Relaxed structures: YScSe2

In YScSe2, every Y atom was replaced by La or Lu. Each began in the structure of YScSe2, and the atoms and the lattice relaxed within its symmetry.

YScSe2 (R-3m), relaxed in MS-B86bl (VASP):
{"group": "R-3m", "cell": {"a": 3.976, "c": 19.581}, "sites": [["Sc", "3b", 0, 0, 0.5], ["Se", "6c", 0, 0, 0.2449], ["Y", "3a", 0, 0, 0]]}

LaScSe2 (R-3m), relaxed in PBEsol (our DFT code):
{"group": "R-3m", "cell": {"a": 3.975, "c": 20.333}, "sites": [["La", "3a", 0, 0, 0], ["Sc", "3b", 0, 0, 0.5], ["Se", "6c", 0, 0, 0.2385]]}

LaScSe2 (R-3m), relaxed in MS-B86bl (VASP):
{"group": "R-3m", "cell": {"a": 4.025, "c": 20.708}, "sites": [["La", "3a", 0, 0, 0], ["Sc", "3b", 0, 0, 0.5], ["Se", "6c", 0, 0, 0.2388]]}

LuScSe2 (R-3m), relaxed in r2SCAN (our DFT code):
{"group": "R-3m", "cell": {"a": 3.921, "c": 19.15}, "sites": [["Lu", "3a", 0, 0, 0], ["Sc", "3b", 0, 0, 0.5], ["Se", "6c", 0, 0, 0.2478]]}

LuScSe2 (R-3m), relaxed in MS-B86bl (VASP):
{"group": "R-3m", "cell": {"a": 3.931, "c": 19.238}, "sites": [["Lu", "3a", 0, 0, 0], ["Sc", "3b", 0, 0, 0.5], ["Se", "6c", 0, 0, 0.2481]]}

LaScSe2 (R-3m), held on the lattice of YScSe2, relaxed in PBEsol (our DFT code):
{"group": "R-3m", "cell": {"a": 3.918, "c": 19.237}, "sites": [["La", "3a", 0, 0, 0], ["Sc", "3b", 0, 0, 0.5], ["Se", "6c", 0, 0, 0.2385]]}

LaScSe2 (R-3m), held on the lattice of YScSe2, relaxed in r2SCAN (our DFT code):
{"group": "R-3m", "cell": {"a": 3.968, "c": 19.461}, "sites": [["La", "3a", 0, 0, 0], ["Sc", "3b", 0, 0, 0.5], ["Se", "6c", 0, 0, 0.2384]]}

LaScSe2 (R-3m), held on the lattice of YScSe2, relaxed in MS-B86bl (VASP):
{"group": "R-3m", "cell": {"a": 3.976, "c": 19.581}, "sites": [["La", "3a", 0, 0, 0], ["Sc", "3b", 0, 0, 0.5], ["Se", "6c", 0, 0, 0.2389]]}
